Relaxed structures from a DFT study of P on Te's site in As2Te3 (C2/m)

They can include metastable forms and reference structures, such as a clean host or a free molecule. Learned potentials proposed many of the starting structures, and made any amorphous part.

A periodic cell (As20PTe29, charge -1), relaxed in r2SCAN+rVV10:
50
Lattice="-0.8559 0 9.9521 7.3066 -10.0542 0.0239 7.3066 10.0542 0.0239" pbc="T T T"
Te 5.388 -6.03 0.369
Te 5.408 -2.015 0.37
Te 12.711 0 0.407
Te 5.409 2.015 0.368
Te 5.392 6.033 0.369
As 2.844 -1.805 1.244
As 2.844 1.805 1.245
As 10.161 0.002 1.383
As 10.198 -4.062 1.463
As 10.193 4.061 1.467
Te 7.479 -8.061 2.721
Te 7.475 8.065 2.717
Te 7.483 -4.059 2.758
Te 7.449 -0.002 2.758
Te 7.475 4.063 2.756
Te 3.717 -4.003 3.382
Te 10.937 -2.003 3.386
Te 3.669 0 3.384
Te 10.935 2.007 3.388
Te 3.725 4.007 3.388
As 8.537 -6.084 4.204
As 8.475 -2.023 4.233
As 1.185 -0.001 4.197
As 8.47 2.021 4.227
As 8.531 6.084 4.201
As 5.21 -5.989 5.73
As 5.206 5.99 5.725
As 5.265 -1.963 5.802
As 12.644 0.002 5.828
As 5.265 1.963 5.801
Te 10.069 -4.011 6.646
Te 2.769 -2.002 6.621
Te 10.143 0.003 6.573
Te 2.769 2.002 6.623
Te 10.068 4.013 6.646
Te 6.267 -4.013 7.225
Te 6.265 4.014 7.22
Te 6.305 -8.015 7.262
Te 6.314 -0.001 7.293
Te 6.304 8.017 7.259
As 3.574 -3.994 8.584
As 10.893 -2.024 8.582
As 3.45 -0.001 8.632
As 10.888 2.026 8.582
As 3.575 3.993 8.584
Te 8.361 -6.091 9.628
Te 8.368 -2.043 9.616
Te 8.363 2.043 9.615
Te 8.36 6.091 9.63
P 1.341 0.001 9.701

A periodic cell (As20PTe29, charge +1), relaxed in r2SCAN+rVV10:
50
Lattice="-0.8559 0 9.9521 7.3066 -10.0542 0.0239 7.3066 10.0542 0.0239" pbc="T T T"
P 2.204 -0.002 0.043
Te 5.379 -6.03 0.33
Te 5.381 6.029 0.332
Te 5.347 -1.991 0.45
Te 5.347 1.992 0.453
As 9.745 -0.001 1.055
As 2.775 -1.919 1.481
As 2.774 1.918 1.477
As 10.211 -4.056 1.562
As 10.209 4.055 1.565
Te 7.416 -8.059 2.613
Te 7.419 8.06 2.617
Te 7.729 -0.001 2.742
Te 7.551 -4.046 2.871
Te 7.551 4.05 2.873
Te 11.098 -2.043 3.317
Te 11.098 2.04 3.318
Te 3.707 -4.006 3.468
Te 3.704 4.007 3.468
Te 3.505 0.003 3.568
As 0.972 0.002 4.162
As 8.481 -6.092 4.268
As 8.485 6.092 4.271
As 8.743 -2.037 4.355
As 8.742 2.034 4.354
As 5.048 -5.903 5.465
As 5.05 5.903 5.47
As 12.463 -0.001 5.715
As 5.292 -1.95 5.891
As 5.292 1.952 5.894
Te 9.976 -0.001 6.478
Te 9.996 -4.003 6.663
Te 2.771 -2.003 6.678
Te 2.771 2.006 6.679
Te 9.992 4.006 6.661
Te 6.09 -7.972 7.149
Te 6.201 -4.08 7.149
Te 6.202 4.081 7.152
Te 6.093 7.974 7.152
Te 6.226 0 7.522
As 10.891 -2.226 8.486
As 10.889 2.228 8.484
As 3.517 -0.001 8.611
As 3.541 -3.858 8.677
As 3.541 3.859 8.677
Te 8.182 -2.17 9.601
Te 8.181 2.171 9.607
Te 8.302 -6.173 9.688
Te 13.547 0.001 9.713
Te 8.305 6.169 9.692

A periodic cell (As20PTe29, charge +3), relaxed in r2SCAN+rVV10:
50
Lattice="-0.8559 0 9.9521 7.3066 -10.0542 0.0239 7.3066 10.0542 0.0239" pbc="T T T"
Te 5.31 6.079 0.211
Te 12.606 -0.071 0.262
Te 5.446 -6.207 0.354
Te 5.652 -2.143 0.625
Te 5.602 2.364 0.649
As 10.049 -0.035 1.31
As 10.021 -3.94 1.361
As 3.033 -1.934 1.384
As 2.991 2.218 1.495
As 10.243 3.885 1.51
Te 7.625 7.987 2.6
Te 7.564 -8.074 2.71
Te 7.439 0.028 2.74
Te 7.488 -4.058 2.821
Te 7.528 4.099 2.867
Te 10.941 -2.014 3.268
Te 10.938 2.033 3.312
Te 3.875 -4.047 3.408
Te 3.76 -0.081 3.409
Te 3.677 4.005 3.396
As 8.49 -1.964 4.218
As 1.24 -0.04 4.156
As 8.486 -6.107 4.323
As 8.445 1.976 4.279
As 8.65 6.142 4.252
As 5.265 -5.991 5.588
As 4.977 1.838 5.621
As 5.183 5.904 5.632
As 12.519 -0.018 5.693
As 4.826 -2.072 6.027
Te 10.003 -4.151 6.526
Te 9.995 0.029 6.474
Te 2.483 1.685 6.581
Te 10.167 4.135 6.651
Te 6.321 -0.143 6.854
Te 6.42 -3.978 6.952
Te 6.136 3.844 7.058
Te 6.234 -8.114 7.162
Te 6.066 8 7.205
Te 2.054 -1.187 7.59
As 10.796 -1.994 8.514
As 10.843 1.935 8.469
As 3.539 4.133 8.545
As 3.814 -4.244 8.653
As 4.07 0.086 9.242
Te 8.582 6.295 9.304
Te 8.326 -6.107 9.644
Te 8.203 -2.016 9.59
Te 8.328 2.055 9.582
P 1.804 0.003 9.864

A periodic cell (As20PTe29, atomic moments summing to 0.5 μB), relaxed in r2SCAN+rVV10:
50
Lattice="-0.8559 0 9.9521 7.3066 -10.0542 0.0239 7.3066 10.0542 0.0239" pbc="T T T"
P 2.217 -0.001 0.028
Te 5.36 -6.04 0.353
Te 5.366 -1.998 0.443
Te 5.365 2 0.445
Te 5.363 6.04 0.35
As 10.133 -0.002 1.083
As 2.779 -1.917 1.461
As 2.78 1.918 1.458
As 10.174 -3.996 1.56
As 10.17 3.994 1.562
Te 7.406 -8.054 2.6
Te 7.405 8.06 2.599
Te 7.511 -4.021 2.829
Te 7.572 -0.002 2.763
Te 7.51 4.024 2.835
Te 11.001 -1.995 3.305
Te 10.998 1.994 3.306
Te 3.681 -4.037 3.496
Te 3.682 4.036 3.497
Te 3.518 0.002 3.566
As 0.981 0.002 4.135
As 8.459 -6.059 4.245
As 8.46 6.064 4.245
As 8.596 -1.937 4.318
As 8.594 1.931 4.321
As 5.117 -5.895 5.515
As 5.12 5.897 5.52
As 12.47 0 5.738
As 5.292 -1.965 5.871
As 5.292 1.964 5.872
Te 9.947 0 6.462
Te 10.052 -4.003 6.672
Te 2.783 -2.008 6.673
Te 2.784 2.008 6.672
Te 10.048 4.004 6.671
Te 6.134 -8.003 7.168
Te 6.233 -4.064 7.165
Te 6.233 4.064 7.167
Te 6.137 8.007 7.173
Te 6.238 -0.001 7.481
As 10.857 -2.219 8.524
As 10.858 2.222 8.524
As 3.541 -0.002 8.6
As 3.526 -3.889 8.669
As 3.528 3.888 8.665
Te 8.28 -2.102 9.633
Te 8.281 2.102 9.636
Te 8.289 -6.181 9.663
Te 8.289 6.178 9.666
Te 13.524 0.002 9.766

A periodic cell (As20PTe29, charge +2, atomic moments summing to 0.6 μB), relaxed in r2SCAN+rVV10:
50
Lattice="-0.8559 0 9.9521 7.3066 -10.0542 0.0239 7.3066 10.0542 0.0239" pbc="T T T"
Te 5.366 -6.024 0.331
Te 5.365 6.025 0.326
Te 5.381 -1.986 0.458
Te 5.381 1.988 0.458
As 9.795 0 1.055
As 2.784 -1.882 1.432
As 2.783 1.883 1.432
As 10.205 -4.089 1.596
As 10.202 4.088 1.599
Te 7.413 -8.069 2.591
Te 7.414 8.069 2.591
Te 7.775 -0.001 2.739
Te 7.562 -4.041 2.913
Te 7.561 4.042 2.911
Te 11.137 -2.05 3.319
Te 11.133 2.052 3.321
Te 3.702 -3.984 3.501
Te 3.705 3.983 3.499
Te 3.475 0.001 3.558
As 0.932 0 4.158
As 8.487 -6.117 4.265
As 8.483 6.116 4.267
As 8.779 -2.022 4.383
As 8.775 2.018 4.382
As 5.062 -5.948 5.491
As 5.059 5.95 5.489
As 12.413 0.001 5.748
As 5.318 -1.967 5.862
As 5.314 1.968 5.863
Te 9.917 0.001 6.517
Te 9.984 -4.019 6.66
Te 2.798 -1.993 6.668
Te 2.795 1.996 6.666
Te 9.986 4.018 6.662
Te 6.205 -4.09 7.149
Te 6.199 4.091 7.148
Te 6.094 -8.004 7.17
Te 6.095 8.008 7.17
Te 6.248 0 7.468
As 10.823 -2.238 8.502
As 10.829 2.242 8.507
As 3.596 0 8.563
As 3.569 -3.866 8.678
As 3.571 3.865 8.677
Te 8.164 -2.184 9.649
Te 8.167 2.184 9.649
Te 8.326 -6.163 9.698
Te 8.326 6.162 9.699
Te 13.533 0.002 9.75
P 1.356 0 9.934

A periodic cell (As20PTe29, charge -1), relaxed in r2SCAN+rVV10:
50
Lattice="-0.8559 0 9.9521 7.3066 -10.0542 0.0239 7.3066 10.0542 0.0239" pbc="T T T"
Te 5.36 -5.963 0.344
Te 5.358 -1.964 0.425
Te 12.762 0.001 0.368
Te 5.361 1.963 0.428
Te 5.364 5.964 0.35
As 10.121 4.071 1.347
As 10.126 -4.078 1.354
As 10.265 -0.004 1.473
As 2.893 -1.792 1.589
As 2.892 1.797 1.588
Te 7.455 -8.041 2.732
Te 7.456 8.043 2.736
Te 7.48 -3.998 2.764
Te 7.556 -0.004 2.76
Te 7.478 3.997 2.759
P 3.401 0.001 3.174
Te 3.641 -3.961 3.391
Te 11.021 -2.036 3.4
Te 11.018 2.032 3.398
Te 3.638 3.959 3.393
As 8.46 -6.046 4.211
As 8.561 -2.008 4.248
As 1.297 0 4.156
As 8.558 2.006 4.243
As 8.464 6.041 4.209
As 12.553 -0.002 5.748
As 5.295 -5.971 5.77
As 5.284 -1.991 5.756
As 5.295 1.994 5.768
As 5.313 5.97 5.781
Te 2.794 -1.968 6.549
Te 10.148 -4.057 6.613
Te 10.098 -0.003 6.644
Te 2.802 1.972 6.551
Te 10.132 4.054 6.613
Te 6.295 -8.035 7.191
Te 6.303 8.038 7.2
Te 6.322 -3.982 7.273
Te 6.277 -0.005 7.261
Te 6.335 3.984 7.291
As 3.509 -3.964 8.605
As 10.925 -2.046 8.586
As 3.535 0 8.582
As 10.926 2.042 8.584
As 3.517 3.96 8.612
Te 8.303 -6.048 9.609
Te 8.402 -1.999 9.645
Te 1.014 0.002 9.595
Te 8.402 1.992 9.646
Te 8.299 6.044 9.608

A periodic cell (As20PTe29, charge +1), relaxed in r2SCAN+rVV10:
50
Lattice="-0.8559 0 9.9521 7.3066 -10.0542 0.0239 7.3066 10.0542 0.0239" pbc="T T T"
Te 5.397 -6 0.256
Te 12.707 -0.043 0.347
Te 5.535 -2.09 0.363
Te 5.424 6.042 0.426
Te 5.303 1.995 0.526
As 2.677 1.866 1.221
As 10.158 -4.087 1.276
As 3.015 -2.069 1.359
As 10.204 -0.076 1.536
As 10.227 4.015 1.504
Te 7.118 -8.008 2.383
Te 7.377 -4.028 2.621
Te 7.52 -0.013 2.827
Te 7.602 8.169 2.818
Te 7.574 4.094 2.916
Te 3.773 -3.948 3.4
Te 10.936 -2.12 3.417
P 3.208 0.831 3.399
Te 11.033 1.993 3.448
Te 3.294 3.432 3.697
As 7.958 -6.173 4.075
As 0.994 0.349 4.079
As 8.471 -2.083 4.244
As 8.555 2.006 4.312
As 8.644 6.123 4.366
As 5.136 -6.055 5.673
As 5.364 -1.955 5.719
As 12.487 0.008 5.745
As 5.539 5.986 5.814
As 5.467 2.004 5.923
Te 10.349 -4.146 6.505
Te 2.893 -1.849 6.503
Te 9.991 4.073 6.643
Te 10.035 -0.067 6.673
Te 2.957 1.96 6.78
Te 6.278 -4.032 7.131
Te 6.171 -8.037 7.184
Te 6.332 8.101 7.259
Te 6.399 -0.028 7.38
Te 6.442 3.998 7.447
As 3.643 -3.997 8.465
As 10.976 -2.077 8.547
As 3.693 0.003 8.588
As 10.851 1.966 8.636
As 3.621 3.972 8.59
Te 8.331 -5.917 9.346
Te 1.087 -0.107 9.446
Te 8.433 -2.072 9.677
Te 8.437 6.091 9.728
Te 8.343 2.011 9.781

A periodic cell (As20PTe29, charge -1), relaxed in r2SCAN+rVV10:
50
Lattice="-0.8559 0 9.9521 7.3066 -10.0542 0.0239 7.3066 10.0542 0.0239" pbc="T T T"
Te 5.425 -2.004 0.345
Te 5.423 2.003 0.347
Te 5.406 -6.011 0.364
Te 12.702 -0.001 0.414
Te 5.406 6.006 0.365
As 2.848 -1.943 1.304
As 2.846 1.939 1.303
As 10.152 -0.002 1.396
As 10.201 -4.056 1.453
As 10.201 4.057 1.45
Te 7.447 -8.033 2.732
Te 7.451 0.001 2.695
Te 7.448 8.029 2.733
Te 7.479 -4.051 2.777
Te 7.481 4.047 2.779
Te 3.631 -0.001 3.35
Te 3.686 -4.021 3.389
Te 10.934 -2.007 3.422
Te 10.938 2.003 3.42
Te 3.682 4.016 3.39
As 8.515 -6.066 4.234
As 8.459 -1.999 4.218
As 1.153 -0.003 4.164
As 8.463 1.996 4.22
As 8.52 6.06 4.235
As 5.278 -5.965 5.777
As 12.53 -0.001 5.807
As 5.279 5.961 5.776
As 5.351 -1.771 5.873
As 5.35 1.772 5.875
Te 10.117 -4.029 6.63
Te 2.818 -1.985 6.574
Te 2.817 1.983 6.576
Te 10.116 4.027 6.631
Te 10.074 -0.003 6.671
Te 6.253 -8.024 7.244
Te 6.253 8.017 7.243
Te 6.295 -3.94 7.261
P 6.004 -0.001 7.326
Te 6.296 3.937 7.263
As 3.592 -3.978 8.526
As 3.822 0.001 8.49
As 3.591 3.975 8.526
As 10.885 -2.025 8.611
As 10.884 2.022 8.61
Te 8.368 -6.042 9.605
Te 8.344 -2.019 9.632
Te 1.048 -0.003 9.57
Te 8.344 2.015 9.633
Te 8.368 6.04 9.603

A periodic cell (As20PTe29, charge +1), relaxed in r2SCAN+rVV10:
50
Lattice="-0.8559 0 9.9521 7.3066 -10.0542 0.0239 7.3066 10.0542 0.0239" pbc="T T T"
Te 5.412 -6.028 0.355
Te 5.385 -1.983 0.45
Te 12.577 0.001 0.383
Te 5.386 1.983 0.449
Te 5.411 6.026 0.358
As 10.178 -4.027 1.399
As 2.862 -2.06 1.437
As 10.127 -0.003 1.359
As 2.863 2.058 1.439
As 10.18 4.025 1.4
Te 7.423 -8.042 2.667
Te 7.42 8.042 2.667
Te 7.5 -4.02 2.824
Te 7.507 4.016 2.83
Te 3.636 -4.038 3.364
Te 11.021 -2.028 3.372
Te 3.535 -0.001 3.428
Te 11.032 2.024 3.369
Te 3.633 4.036 3.362
Te 7.239 0.001 3.709
As 8.436 -6.087 4.203
As 1.057 -0.002 4.173
As 8.44 6.086 4.203
As 8.722 -2.289 4.513
As 8.737 2.286 4.516
As 5.189 -1.999 5.575
As 5.192 2.001 5.573
As 5.327 -5.985 5.809
As 12.627 0 5.778
As 5.328 5.983 5.809
P 6.456 0.002 6.143
Te 10.117 -4.101 6.614
Te 2.802 -1.969 6.619
Te 10.165 0 6.568
Te 2.804 1.968 6.618
Te 10.116 4.1 6.612
Te 6.286 -3.928 7.241
Te 6.289 3.926 7.24
Te 6.281 -8.023 7.285
Te 6.279 8.017 7.285
As 10.857 -2.061 8.547
As 10.854 2.058 8.545
As 3.641 -3.917 8.621
As 3.506 0.001 8.612
As 3.639 3.917 8.62
Te 8.372 -6.057 9.616
Te 8.339 -2.019 9.566
Te 1.082 -0.002 9.616
Te 8.339 2.016 9.567
Te 8.374 6.051 9.618

A periodic cell (As40PTe59, atomic moments summing to 0.7 μB), relaxed in r2SCAN+rVV10:
100
Lattice="-14.6132 0 -0.0479 -6.4507 10.0542 -9.9761 -6.4507 -10.0542 -9.9761" pbc="T T T"
Te -14.827 0.005 -19.664
As -17.408 0.018 -18.657
Te -12.639 -2.013 -17.176
Te -12.644 2.038 -17.181
Te -19.989 0.024 -17.148
Te -16.463 -2.018 -16.658
Te -23.758 0.002 -16.677
Te -16.453 2.024 -16.655
As -11.604 0.015 -15.678
As -11.538 4.024 -15.651
As -11.534 -3.998 -15.638
As -18.9 -1.994 -15.639
As -18.892 2.046 -15.639
As -15.173 -4.08 -14.557
As -15.085 -0.017 -14.453
As -15.158 4.036 -14.526
As -22.425 -1.986 -14.359
As -22.411 1.964 -14.342
Te -10.218 -6.013 -13.386
Te -17.536 -4.002 -13.381
Te -17.497 -0.003 -13.374
Te -17.538 4.01 -13.375
Te -10.212 6.004 -13.365
Te -10.269 -1.996 -13.312
Te -10.262 2.004 -13.296
Te -14.004 -6.027 -12.974
Te -14.016 -2.044 -12.998
Te -14.004 2.006 -12.981
Te -14.002 6.01 -12.956
Te -21.323 -3.987 -12.878
Te -21.316 3.965 -12.857
Te -21.324 -0.017 -12.847
As -16.579 -6.03 -11.48
As -16.498 -1.978 -11.455
As -16.505 1.964 -11.458
As -16.586 5.998 -11.468
As -9.302 -8.037 -11.409
As -9.314 -3.973 -11.379
As -9.327 3.949 -11.365
As -9.304 8.005 -11.401
As -9.479 -0.002 -11.336
Te -11.854 -8.01 -10.366
Te -19.119 -5.994 -10.383
Te -11.865 -3.973 -10.367
Te -11.871 3.969 -10.357
Te -19.122 6 -10.372
Te -11.849 8.02 -10.355
Te -19.088 -1.99 -10.341
P -11.664 -0.003 -10.264
Te -19.089 1.988 -10.338
Te -15.481 -0.015 -9.795
Te -15.622 -8.031 -9.729
Te -8.342 -6.005 -9.679
Te -15.587 -4.019 -9.742
Te -8.342 -2.003 -9.668
Te -15.597 4.024 -9.735
Te -8.344 6.011 -9.659
Te -15.624 8.044 -9.728
Te -8.348 1.991 -9.649
As -10.955 -1.8 -8.75
As -10.969 1.813 -8.761
As -18.156 -8.009 -8.662
As -18.105 -3.998 -8.653
As -18.151 8.047 -8.653
As -10.867 -5.948 -8.591
As -18.153 0.015 -8.623
As -18.123 4.029 -8.648
As -10.868 5.984 -8.572
Te -6.01 -0.003 -7.156
Te -13.497 1.991 -7.157
Te -13.492 -5.984 -7.149
Te -6.126 -3.991 -7.144
Te -13.494 -1.963 -7.149
Te -6.127 4.016 -7.133
Te -13.496 6.024 -7.147
Te -17.244 -6.068 -6.702
Te -9.937 -3.984 -6.685
Te -17.154 -2.053 -6.666
Te -9.942 0.001 -6.717
Te -17.171 2.036 -6.669
Te -9.956 3.991 -6.675
Te -17.246 6.061 -6.704
As -12.374 -3.968 -5.66
As -12.393 4.011 -5.657
As -4.965 -2.049 -5.577
As -12.369 0.017 -5.65
As -4.98 2.065 -5.57
As -15.919 -4.059 -4.419
As -8.602 -2.023 -4.445
As -15.891 -0.022 -4.425
As -8.609 1.989 -4.443
As -15.92 4.027 -4.429
Te -11.051 -2.008 -3.422
Te -3.723 -0.003 -3.386
Te -11.055 2.013 -3.422
Te -7.503 -0.013 -2.951
Te -14.84 -2.054 -2.899
Te -14.843 2.022 -2.905
As -10.128 -0.01 -1.473
Te -12.666 0.003 -0.432

A periodic cell (As40PTe59, charge +2, atomic moments summing to 0.6 μB), relaxed in r2SCAN+rVV10:
100
Lattice="-14.6132 0 -0.0479 -6.4507 10.0542 -9.9761 -6.4507 -10.0542 -9.9761" pbc="T T T"
Te -14.828 0.003 -19.666
As -17.372 0.015 -18.603
Te -12.641 2.004 -17.156
Te -12.641 -2.002 -17.147
Te -19.953 0.014 -17.099
Te -16.443 -2.023 -16.694
Te -23.767 -0.003 -16.673
Te -16.445 2.033 -16.698
As -11.559 -3.986 -15.607
As -18.842 -1.957 -15.602
As -11.597 0.004 -15.618
As -18.855 1.995 -15.609
As -11.566 3.988 -15.606
As -15.066 4.093 -14.493
As -15.096 -4.1 -14.424
As -22.421 -2.047 -14.409
As -15.137 0.005 -14.439
As -22.413 2.022 -14.39
Te -17.602 0.012 -13.483
Te -10.258 -6.021 -13.391
Te -10.26 6.027 -13.402
Te -17.491 -3.96 -13.285
Te -10.252 -2.011 -13.347
Te -10.246 2.014 -13.342
Te -17.437 3.948 -13.28
Te -14.044 2.02 -12.95
Te -13.988 -6.03 -12.891
Te -21.33 -4.022 -12.907
Te -14.042 -1.965 -12.892
Te -21.34 4.013 -12.906
Te -13.969 6.016 -12.906
Te -21.402 -0.012 -12.829
As -16.697 -2.181 -11.466
As -9.317 -0.004 -11.517
As -16.55 2.152 -11.501
As -9.317 -8.028 -11.394
As -16.586 -6.115 -11.359
As -9.305 -3.983 -11.354
As -9.299 3.974 -11.351
As -16.564 6.087 -11.366
As -9.322 8.037 -11.405
Te -19.192 2.076 -10.375
Te -11.869 -8.006 -10.333
Te -19.142 -6.02 -10.336
Te -11.879 -3.918 -10.342
Te -19.235 -2.07 -10.346
Te -11.875 3.925 -10.34
Te -19.129 6.015 -10.348
Te -11.876 8.025 -10.341
Te -13.969 -0.075 -10.187
P -11.511 -0.007 -10.061
Te -15.639 -8.075 -9.677
Te -8.359 -6.011 -9.67
Te -15.652 -3.988 -9.69
Te -8.35 -1.995 -9.684
Te -8.348 1.992 -9.685
Te -15.616 3.992 -9.691
Te -8.364 6.025 -9.678
Te -15.637 8.071 -9.677
As -18.358 0.034 -8.714
As -10.909 1.911 -8.661
As -18.212 -8.068 -8.621
As -10.918 -5.994 -8.586
As -18.182 -4.053 -8.561
As -10.899 -1.911 -8.637
As -18.179 4.045 -8.604
As -10.922 6.044 -8.602
As -18.199 8.067 -8.609
Te -13.511 -6 -7.186
Te -5.925 0.007 -7.211
Te -13.497 1.928 -7.188
Te -13.515 6.022 -7.188
Te -6.131 -4.018 -7.065
Te -13.486 -1.968 -7.135
Te -6.133 4.039 -7.098
Te -17.278 -6.066 -6.69
Te -17.183 -2.042 -6.655
Te -17.215 2.03 -6.662
Te -17.269 6.056 -6.677
Te -9.986 -4.045 -6.594
Te -9.916 0.007 -6.606
Te -9.995 4.05 -6.603
As -12.466 -4.003 -5.672
As -12.485 4.001 -5.729
As -12.369 -0.002 -5.611
As -4.919 -2.103 -5.468
As -4.969 2.116 -5.508
As -15.966 -4.008 -4.471
As -15.964 4.003 -4.45
As -8.626 -2.038 -4.433
As -15.945 -0.002 -4.425
As -8.636 2.001 -4.418
Te -11.057 -2.055 -3.372
Te -3.779 0.012 -3.375
Te -11.064 2.045 -3.367
Te -14.887 -2.031 -2.929
Te -7.534 -0.011 -2.949
Te -14.877 2.022 -2.919
As -10.16 -0.016 -1.47
Te -12.698 -0.01 -0.41

A periodic cell (As40PTe59, charge -1), relaxed in r2SCAN+rVV10:
100
Lattice="-14.6132 0 -0.0479 -6.4507 10.0542 -9.9761 -6.4507 -10.0542 -9.9761" pbc="T T T"
Te -14.827 0.002 -19.642
As -17.375 0.006 -18.582
Te -12.645 -2.012 -17.094
Te -19.971 0.003 -17.105
Te -12.646 2.02 -17.092
Te -16.442 -2.013 -16.638
Te -23.738 0.001 -16.637
Te -16.446 2.018 -16.64
As -11.555 -4.019 -15.575
As -18.877 -2.012 -15.595
As -11.571 0.004 -15.578
As -18.878 2.02 -15.596
As -11.555 4.028 -15.573
As -15.147 -4.064 -14.457
As -22.419 -1.981 -14.359
As -15.063 -0.004 -14.367
As -22.415 1.973 -14.361
As -15.134 4.046 -14.441
Te -17.556 -4.019 -13.361
Te -17.532 0 -13.381
Te -17.55 4.018 -13.361
Te -10.247 -6.019 -13.338
Te -10.274 -2.005 -13.319
Te -10.269 2.005 -13.321
Te -10.244 6.017 -13.337
Te -14.024 -6.024 -12.903
Te -21.33 -4.005 -12.879
Te -14.011 -2.013 -12.879
Te -21.315 -0.005 -12.865
Te -14.007 2.008 -12.878
Te -21.325 3.999 -12.883
Te -14.021 6.017 -12.894
As -9.34 -8.026 -11.387
As -16.621 -6.035 -11.431
As -9.33 -3.987 -11.371
As -16.596 -2.018 -11.44
As -16.598 2.013 -11.436
As -9.326 3.978 -11.373
As -16.621 6.029 -11.43
As -9.338 8.018 -11.386
As -9.48 -0.004 -11.324
Te -11.872 -8.014 -10.311
Te -19.16 -6.03 -10.346
Te -11.87 -3.953 -10.325
Te -19.143 -2.002 -10.345
Te -19.141 1.999 -10.343
Te -11.865 3.949 -10.325
Te -19.159 6.026 -10.344
Te -11.869 8.006 -10.306
P -11.614 -0.002 -10.211
Te -15.656 -8.036 -9.683
Te -8.358 -6.015 -9.658
Te -15.65 -4.016 -9.694
Te -8.343 -1.994 -9.659
Te -15.61 0.003 -9.693
Te -8.343 1.995 -9.66
Te -15.648 4.024 -9.692
Te -8.352 6.018 -9.658
Te -15.654 8.041 -9.681
As -10.938 -1.799 -8.727
As -10.941 1.798 -8.733
As -18.196 -8.036 -8.607
As -10.88 -5.977 -8.551
As -18.185 -4.012 -8.615
As -18.148 0.002 -8.617
As -18.182 4.021 -8.611
As -18.194 8.043 -8.606
As -10.873 5.986 -8.548
Te -13.497 -6.003 -7.123
Te -6.185 -4.013 -7.107
Te -13.5 -1.98 -7.144
Te -6.167 0.002 -7.101
Te -13.499 1.989 -7.14
Te -6.185 4.018 -7.109
Te -13.491 6.009 -7.122
Te -17.276 -6.035 -6.667
Te -17.257 -2.018 -6.659
Te -17.255 2.017 -6.659
Te -17.276 6.037 -6.668
Te -9.939 -4.009 -6.616
Te -9.946 -0.004 -6.618
Te -9.933 4.006 -6.608
As -12.395 -3.98 -5.633
As -5.089 -2.006 -5.587
As -12.406 0.004 -5.624
As -5.087 2.013 -5.588
As -12.392 3.988 -5.627
As -15.959 -4.041 -4.421
As -8.653 -2.017 -4.423
As -15.965 -0.004 -4.426
As -8.652 2.004 -4.424
As -15.961 4.033 -4.42
Te -11.091 -2.011 -3.383
Te -3.797 -0.001 -3.363
Te -11.09 2.008 -3.382
Te -14.881 -2.021 -2.913
Te -7.559 -0.006 -2.897
Te -14.883 2.015 -2.913
As -10.164 -0.005 -1.44
Te -12.711 -0.002 -0.371

A periodic cell (As40PTe59, charge +1), relaxed in r2SCAN+rVV10:
100
Lattice="-14.6132 0 -0.0479 -6.4507 10.0542 -9.9761 -6.4507 -10.0542 -9.9761" pbc="T T T"
Te -14.818 0.002 -19.693
As -17.353 0.012 -18.607
Te -12.631 -2.011 -17.174
Te -12.634 2.011 -17.176
Te -19.934 0.005 -17.085
Te -16.404 -2.02 -16.682
Te -23.748 0.002 -16.698
Te -16.411 2.031 -16.693
As -11.547 -4 -15.628
As -18.815 -1.971 -15.588
As -11.586 0.002 -15.647
As -18.823 1.986 -15.599
As -11.551 4.002 -15.63
As -15.044 -4.1 -14.499
As -15.083 -0.004 -14.456
As -15.016 4.091 -14.477
As -22.424 -2.034 -14.421
As -22.424 2.033 -14.421
Te -17.535 0.002 -13.461
Te -10.26 -6.023 -13.428
Te -10.273 -2.019 -13.378
Te -10.273 2.019 -13.378
Te -10.259 6.025 -13.439
Te -17.408 -3.939 -13.291
Te -17.385 3.935 -13.286
Te -13.95 -6.043 -12.934
Te -21.334 -4.012 -12.93
Te -14.013 -2.025 -12.931
Te -14.001 2.015 -12.915
Te -21.331 4.014 -12.934
Te -13.939 6.041 -12.92
Te -21.448 0.002 -12.82
As -16.484 -2.129 -11.503
As -9.404 -0.003 -11.533
As -16.469 2.127 -11.494
As -9.319 -8.016 -11.419
As -16.548 -6.089 -11.399
As -9.312 -3.97 -11.375
As -9.312 3.965 -11.372
As -16.543 6.084 -11.393
As -9.323 8.022 -11.417
Te -19.109 -6.012 -10.381
Te -11.882 -3.945 -10.368
Te -19.161 -2.055 -10.4
Te -19.158 2.06 -10.4
Te -11.881 3.949 -10.365
Te -19.104 6.011 -10.383
Te -11.858 -8.02 -10.344
Te -11.856 8.019 -10.337
Te -14.133 0 -10.07
P -11.616 -0.004 -10.094
Te -15.625 -8.074 -9.696
Te -8.355 -5.997 -9.691
Te -15.591 -4.013 -9.707
Te -8.379 -1.978 -9.706
Te -8.382 1.981 -9.706
Te -15.588 4.016 -9.695
Te -8.352 6.004 -9.697
Te -15.623 8.078 -9.691
As -18.338 0.007 -8.751
As -10.947 -1.885 -8.674
As -10.949 1.879 -8.679
As -18.184 -8.056 -8.642
As -10.9 -5.993 -8.588
As -18.151 -4.021 -8.62
As -18.153 4.028 -8.623
As -10.895 6.001 -8.581
As -18.181 8.063 -8.637
Te -13.495 -6.025 -7.166
Te -13.502 -1.975 -7.174
Te -5.903 0.003 -7.231
Te -13.501 1.979 -7.167
Te -13.485 6.029 -7.152
Te -6.118 -4.01 -7.108
Te -6.118 4.015 -7.113
Te -17.251 -6.061 -6.701
Te -17.16 -2.036 -6.664
Te -9.938 -0.001 -6.66
Te -17.16 2.041 -6.664
Te -17.246 6.064 -6.699
Te -9.976 -4.033 -6.631
Te -9.968 4.026 -6.629
As -12.451 -3.997 -5.685
As -12.442 3.997 -5.678
As -12.392 0.001 -5.633
As -4.915 -2.11 -5.487
As -4.923 2.106 -5.505
As -15.955 -4 -4.509
As -8.622 -2.034 -4.478
As -15.925 -0.001 -4.456
As -8.627 2.025 -4.482
As -15.961 4.001 -4.507
Te -11.049 -2.056 -3.402
Te -3.765 0.002 -3.402
Te -11.055 2.048 -3.403
Te -14.867 -2.035 -2.952
Te -7.518 -0.002 -3.006
Te -14.868 2.034 -2.952
As -10.144 -0.005 -1.503
Te -12.68 -0.004 -0.441
